Relaxed structures: In4Sn

Biaxial strain was applied to In4Sn in the (001) plane. Positive strain is tensile. Indices refer to the conventional cell of the ordered crystal (C2/m). On the tetragonal axes of the simpler crystal in which In and Sn aren't told apart, (001) is of the type {101}. The atoms and the rest of the lattice relaxed, so that the only stress is the imposed one.

In4Sn (C2/m), -1.5% biaxial strain in the (001) plane, relaxed in PBE (GPAW) (doubtful):
{"group": "C2/m", "cell": {"a": 5.537, "b": 3.488, "c": 13.888, "beta": 91.49}, "sites": [["In", "4i", 0.0737, 0, 0.7993], ["In", "4i", 0.2003, 0.5, 0.5994], ["Sn", "2b", 0, 0.5, 0]]}

In4Sn (C2/m), -0.75% biaxial strain in the (001) plane, relaxed in PBE (GPAW):
{"group": "C2/m", "cell": {"a": 5.579, "b": 3.515, "c": 13.735, "beta": 90.99}, "sites": [["In", "4i", 0.0708, 0, 0.7986], ["In", "4i", 0.1998, 0.5, 0.5994], ["Sn", "2b", 0, 0.5, 0]]}

In4Sn (C2/m), +0.75% biaxial strain in the (001) plane, relaxed in PBE (GPAW):
{"group": "C2/m", "cell": {"a": 5.663, "b": 3.568, "c": 13.612, "beta": 90.74}, "sites": [["In", "4i", 0.0693, 0, 0.7985], ["In", "4i", 0.2026, 0.5, 0.5995], ["Sn", "2b", 0, 0.5, 0]]}

In4Sn (C2/m), +1.5% biaxial strain in the (001) plane, relaxed in PBE (GPAW) (doubtful):
{"group": "C2/m", "cell": {"a": 5.705, "b": 3.594, "c": 13.546, "beta": 90.76}, "sites": [["In", "4i", 0.0707, 0, 0.7986], ["In", "4i", 0.2038, 0.5, 0.5996], ["Sn", "2b", 0, 0.5, 0]]}

In4Sn (C2/m), +1.5% biaxial strain in the (001) plane, other dimensions held, relaxed in PBE (GPAW):
{"group": "C2/m", "cell": {"a": 5.705, "b": 3.594, "c": 13.679, "beta": 90.9}, "sites": [["In", "4i", 0.0708, 0, 0.7989], ["In", "4i", 0.2012, 0.5, 0.5996], ["Sn", "2b", 0, 0.5, 0]]}
